Relaxed structures: HfCoNiSi2

Films of HfCoNiSi2 with (100) faces were cut to different thicknesses. Each has the bulk's composition, and bare surfaces. The in-plane lattice was held at the bulk's, and all atoms relaxed.

HfCoNiSi2 (I-4m2), spin-polarized, relaxed in PBE (VASP):
{"group": "I-4m2", "cell": {"a": 3.735, "c": 9.696}, "sites": [["Co", "2c", 0, 0.5, 0.25], ["Hf", "2a", 0, 0, 0], ["Ni", "2d", 0, 0.5, 0.75], ["Si", "4e", 0, 0, 0.3807]]}

The (100) surface of HfCoNiSi2 (I-4m2), 3.7 Å film, relaxed in PBE (VASP):
10
Lattice="3.735 0 0 0 9.696 0 0 0 14.8675" pbc="T T F"
Si 1.868 1.189 5.912
Co 0 2.321 6.287
Si 1.868 8.339 6.527
Ni 0 7.227 6.916
Hf 1.868 5.164 7.189
Hf 0 0.316 7.679
Ni 1.868 2.379 7.952
Si 0 3.491 8.341
Co 1.868 7.169 8.581
Si 0 6.037 8.955

The (100) surface of HfCoNiSi2 (I-4m2), 5.6 Å film, spin-polarized, relaxed in PBE (VASP):
15
Lattice="3.735 0 0 0 9.696 0 0 0 16.735" pbc="T T F"
Si 1.868 1.22 6.267
Si 1.868 8.51 6.349
Co 0 2.387 6.565
Ni 0 7.312 6.563
Hf 1.868 4.805 6.783
Hf 0 0.055 8.368
Ni 1.868 2.271 8.368
Si 0 3.629 8.368
Si 0 6.053 8.368
Co 1.868 7.396 8.368
Hf 1.868 4.805 9.952
Co 0 2.387 10.17
Ni 0 7.312 10.172
Si 1.868 8.51 10.386
Si 1.868 1.22 10.468

The (100) surface of HfCoNiSi2 (I-4m2), 7.5 Å film, relaxed in PBE (VASP):
20
Lattice="3.735 0 0 0 9.696 0 0 0 18.6026" pbc="T T F"
Si 1.868 1.393 6.338
Si 1.868 8.678 6.29
Ni 0 7.5 6.47
Co 0 2.471 6.794
Hf 1.868 4.358 6.76
Si 0 5.941 8.131
Co 1.868 7.215 8.136
Hf 0 0.113 8.269
Ni 1.868 2.323 8.566
Si 0 3.64 8.661
Si 1.868 8.488 9.941
Ni 0 7.171 10.036
Hf 1.868 4.961 10.333
Si 1.868 1.093 10.471
Co 0 2.367 10.467
Co 1.868 7.319 11.809
Hf 0 9.206 11.843
Ni 1.868 2.652 12.133
Si 0 3.83 12.312
Si 0 6.241 12.265
